Relaxed structures: PbF2

Shear strain was applied to PbF2 between [100] and [010]. The strain is the decrease of the right angle between them, in hundredths of a radian. Only the atoms relaxed in the strained cells.

PbF2 (P212121), +2.25% shear strain between [100] and [010], relaxed in PBEsol (GPAW):
{"group": "P2_1", "cell": {"a": 5.116, "b": 8.036, "c": 5.171, "beta": 91.29}, "sites": [["F", "2a", 0.1355, 0.1767, 0.7373], ["F", "2a", 0.2395, 0.573, 0.6325], ["F", "2a", 0.2619, 0.9267, 0.138], ["F", "2a", 0.3604, 0.3238, 0.2359], ["Pb", "2a", 0.0406, 0.875, 0.5382], ["Pb", "2a", 0.4628, 0.6248, 0.0343]]}

PbF2 (P212121), +4.5% shear strain between [100] and [010], relaxed in PBEsol (GPAW):
{"group": "P2_1", "cell": {"a": 5.117, "b": 8.036, "c": 5.171, "beta": 92.58}, "sites": [["F", "2a", 0.1331, 0.1772, 0.7381], ["F", "2a", 0.2406, 0.5726, 0.6295], ["F", "2a", 0.2623, 0.9266, 0.1399], ["F", "2a", 0.3585, 0.3239, 0.2352], ["Pb", "2a", 0.0425, 0.875, 0.5401], ["Pb", "2a", 0.4644, 0.6247, 0.0325]]}

PbF2 (P212121), +6.75% shear strain between [100] and [010], relaxed in PBEsol (GPAW):
{"group": "P2_1", "cell": {"a": 5.118, "b": 8.036, "c": 5.173, "beta": 93.87}, "sites": [["F", "2a", 0.131, 0.1778, 0.7387], ["F", "2a", 0.2417, 0.5721, 0.6262], ["F", "2a", 0.2623, 0.9268, 0.1415], ["F", "2a", 0.3571, 0.3238, 0.2347], ["Pb", "2a", 0.0444, 0.875, 0.5421], ["Pb", "2a", 0.4658, 0.6245, 0.0307]]}
